Hexagonal Ni7Pt2 from first principles

This crystal was derived from Ni7Cu2 (P-62m) by replacing Cu by Pt.

The DFT code relaxed the cell in PBEsol, with the DFT code's soft PAW datasets, plane waves to 420 eV, Gaussian smearing of 0.1 eV. A copy was also relaxed with the machine-learned potential MACE-MPA-0 and r2SCAN.

Computing times, on virtual CPUs of a shared AMD EPYC server
Method | k-points | One run
PBEsol | 5×5×12 | 77 s on 1 CPU
r2SCAN | 5×5×12 | 64 s on 1 CPU
HSE06 | 5×5×11 | 2.3 min on 12 CPUs
MACE-MPA-0 | n/a | 1.1 s on 1 CPU
PBEsol+DMFT (w2dynamics) | 20×8×8 | not given
One run is the wall time to compute the 9-atom cell from scratch, at fixed geometry with those k-points, plus any analysis of its bands, orbitals and charges, which differs between methods. DMFT's k-points and times are for primitive cells, which can have fewer atoms, and one run covers its bands and all the iterations of its loop.

The density of states is a broadened average over interpolated bands, and can be 20% or more from the value at the Fermi level itself. Bulk Ni7Pt2 was computed with parallel spins. At its relaxed geometry under PBEsol, one antiparallel start ends about 25 meV per magnetic atom higher, and no other order was tried.

Property | Method and value
Formation energy (eV/atom) | PBEsol gives 0.069, MACE-MPA-0 gives 0.047, r2SCAN gives 0.053
Spin moment per atom (μB) | PBEsol gives 0.59, r2SCAN gives 0.68
Volume per atom (Å³) | PBEsol gives 11.80, MACE-MPA-0 gives 12.31, r2SCAN gives 12.01
Bulk modulus (GPa) | PBEsol gives 230, MACE-MPA-0 gives 203
Density of states at E_F (states/eV per atom) | PBEsol gives 1.78, r2SCAN gives 1.22
Shear modulus (GPa) | PBEsol gives 47, MACE-MPA-0 gives 46

It has no band gap in PBEsol, and the states at the Fermi level are mainly Ni d. Dynamical mean-field theory (PBEsol+DMFT in w2dynamics; U = 8.5 eV and J = 0.93 eV on Ni d) describes the paramagnet at 600 K. Such results depend on U and J. The paramagnet is a Fermi liquid. It has a mass enhancement of 2.1 and no large unscreened d moment.

At 0 K, PBEsol finds no imaginary vibration at the zone centre, though r2SCAN finds it unstable, with imaginary vibration at the zone centre (down to 387i cm⁻¹). In PBEsol it is unstable against its elements.

data_Ni7Pt2
_symmetry_space_group_name_H-M 'P-62m'
_symmetry_Int_Tables_number 189
_cell_length_a 6.917
_cell_length_b 6.917
_cell_length_c 2.562
_cell_angle_alpha 90
_cell_angle_beta 90
_cell_angle_gamma 120
loop_
_atom_site_label
_atom_site_fract_x
_atom_site_fract_y
_atom_site_fract_z
Ni1 0 0 0
Ni2 0 0.3503 0
Ni3 0 0.7107 0.5
Pt1 0.3333 0.6667 0.5